Computed properties of MgCo2O3 (Cmmm)

This crystal was derived from CaCu2O3 (Cmmm) by replacing Ca by Mg, then replacing Cu by Co.

Method
The geometry is from PBEsol (our DFT code, 420 eV cutoff) under symmetry constraints. Single-point runs followed with r2SCAN (VASP). Values from the machine-learned potential PET-OMat-S follow a separate relaxation.

Computing times, on virtual CPUs of a shared AMD EPYC server
Method | k-points | One run
PBEsol (our DFT code) | 11×11×13 | 88 s on 1 CPU
r2SCAN (VASP) | 11×11×13 | not given
HISS (our DFT code) | 6×6×7 | 88 s on 2 CPUs
HSE06 (our DFT code) | 9×9×11 | 2 min on 8 CPUs
HSE06 (VASP) | 6×6×7 | not given
PET-OMat-S | n/a | under 1 s on 1 CPU
One run is the wall time to compute the 6-atom cell from scratch, at fixed geometry with those k-points, plus any analysis of its bands, orbitals and charges, which differs between methods.

A machine-learned potential finds that this structure, once disturbed, distorts and gains at least 286 meV per atom. PBEsol often misses the gap of magnetic compounds like this one. The density of states is a broadened average over interpolated bands, and can be 20% or more from the value at the Fermi level itself. Bulk MgCo2O3 was computed with parallel spins. At its relaxed geometry under PBEsol, the lower of two antiparallel starts ends about 160 meV per magnetic atom higher, and no other order was tried.

Structure
{"space_group": "Cmmm (No. 65)", "abc_angstrom": [3.786, 10.761, 2.841], "angles": [90, 90, 90], "sites": [["O", "2c", 0, 0.5, 0.5], ["O", "4j", 0, 0.1532, 0.5], ["Mg", "2a", 0, 0, 0], ["Co", "4j", 0, 0.3301, 0.5]]}

Properties
Property | PBEsol | PET-OMat-S | r2SCAN
Formation energy (eV/atom) | −1.208 | n/a | n/a
Spin moment per atom (μB) | 0.56 | n/a | 0.80
Volume per atom (Å³) | 9.65 | 11.12 | n/a
Density of states at E_F (states/eV per atom) | 0.93 | n/a | 0.64

It has no band gap in PBEsol, and the states at the Fermi level are mainly Co d. The hybrid HSE06 in the program VASP disagrees on the spin moment per atom, giving 0.33 μB. The hybrid HSE06 in our DFT code disagrees on the spin moment per atom, giving 0.33 μB. PBEsol+DMFT in the program w2dynamics has no result, as its moments came out too far above those with which the cell was relaxed.

Stability
At 0 K, PBEsol finds it unstable, with imaginary vibration at the zone centre (down to 148i cm⁻¹).